Crystal record: MgZnH4Se2O10 (P-1)

MgZnH4Se2O10 was built from MgH2SeO5 (C2/c) by replacing 50% of the Mg by Zn in an ordered pattern.

PBE: plane-wave DFT (VASP), gave the structure
HSE06@PBE: hybrid DFT (GPAW), at the PBE geometry
MACE-MPA-0: machine-learned potential, relaxed for itself

Computing times, on virtual CPUs of a shared server
Method | k-points | One run
PBE (VASP) | 4×4×3 | not given
r2SCAN (VASP) | 4×4×3 | not given
HSE06@PBE (GPAW) | 2×2×2 | 2.6 min on 4 CPUs
MACE-MPA-0 | n/a | under 1 s on 1 CPU
One run is the wall time to compute the 18-atom cell from scratch, at fixed geometry with those k-points, plus any analysis of its bands, orbitals and charges, which differs between methods.

The crystal is triclinic (P-1). Its primitive cell in POSCAR format:
MgZnH4Se2O10
1.0
-4.1508 3.5353 -0.0033
4.1144 3.492 -0.0225
0.0338 -3.3753 -6.9893
H O Zn Mg Se
4 10 1 1 2
Direct
0.0314 0.1309 0.2082
0.8611 0.9648 0.2983
0.9686 0.8691 0.7918
0.1389 0.0352 0.7017
0.7189 0.3246 0.5871
0.6845 0.298 0.9272
0.2811 0.6754 0.4129
0.3155 0.702 0.0728
0.6851 0.76 0.8449
0.2532 0.3204 0.6547
0.3149 0.24 0.1551
0.7468 0.6796 0.3453
0.1196 0.8742 0.7425
0.8804 0.1258 0.2575
0.5 0 0
0 0.5 0.5
0.5855 0.4232 0.753
0.4145 0.5768 0.247

At 0 K, MACE-MPA-0 finds no imaginary vibration in a supercell of 72 atoms.

Band gap (eV): PBE gives 3.06, HSE06@PBE gives 5.03
Formation energy (eV/atom): PBE gives −1.147, MACE-MPA-0 gives −1.320
Volume per atom (Å³): PBE gives 11.30, MACE-MPA-0 gives 11.35
Bulk modulus (GPa): MACE-MPA-0 gives 49

In PBE the gap is direct; the valence edge is mainly O p.